Zr2HfN (Immm)

This crystal was built from Zr2TiN (Immm) by replacing Ti by Hf.

Method
r2SCAN: meta-GGA DFT (our DFT code), gave the structure
PBEsol: plane-wave DFT (our DFT code), relaxed for itself

Computing times, on virtual CPUs of a shared AMD EPYC server
Method | k-points | One run
r2SCAN (our DFT code) | 12×12×12 | 86 s on 1 CPU
PBEsol (our DFT code) | 12×12×12 | 56 s on 1 CPU
mBEEF (VASP) | 12×12×12 | not given
LAK (VASP) | 12×12×12 | not given
HSE06 (our DFT code) | 10×10×10 | 45 s on 8 CPUs
HISS (our DFT code) | 10×10×10 | 53 s on 8 CPUs
One run is the wall time to compute the 4-atom cell from scratch, at fixed geometry with those k-points, plus any analysis of its bands, orbitals and charges, which differs between methods.

The plasma energy is the unscreened one, from the bands' slopes on the Fermi surface, which was sampled on a fine grid of its own, and not on the k-mesh. It is not the plasmon's energy, which is shifted by transitions between bands. Among metals that have been measured, Drude fits to optical data mostly come within 10% of such values for simple and noble metals. They are up to about 40% lower for transition metals and their compounds, and lower still for strongly correlated ones. The mean over directions is a root mean square. Spin-orbit coupling can matter with Hf: in tests on metals with 5d elements, it lowered the plasma energy by 5% typically and 17% at most. The resistivity is only the part that phonons cause in a perfect, ordered crystal, by the Boltzmann equation with harmonic phonons and no thermal expansion. In tests, half of 74 compounds measured 1.1 to 2 times r2SCAN's value, or 1.2 to 2.1 times PBEsol's, in part from their defects. A quarter measured more, carbides often several times as much, and a few about a third less than was computed. Spin-orbit coupling is left out, and can matter with Hf: in tests with Ta, W, Re, Ir and Pt, leaving it out put the resistivity 4 to 36% low. The mean over directions is the inverse of the mean conductivity, and is near a polycrystal's value.

Properties
Method | Formation energy (eV/atom) | Volume per atom (Å³) | Resistivity from phonons at 300 K (mean over directions), in μΩ cm | Drude plasma energy (mean over directions), in eV
r2SCAN | −1.021 | 18.12 | 30.0 | 3.74
PBEsol | −1.009 | 17.61 | 28.6 | 3.90

It has no band gap in r2SCAN, and the states at the Fermi level are mainly Zr d and Hf d. It has none in HSE06 or HISS either.

Stability
At 0 K, r2SCAN finds no imaginary vibration in a supercell of 256 atoms.

Structure
The crystal is orthorhombic (Immm). Its primitive cell in fractional coordinates:
a, b, c = 3.349, 4.386, 5.653 Å; α, β, γ = 112.82°, 107.23°, 90°
N 0 0.5 0
Hf 0 0 0
Zr 0.6551 0.6551 0.3102
Zr 0.3449 0.3449 0.6898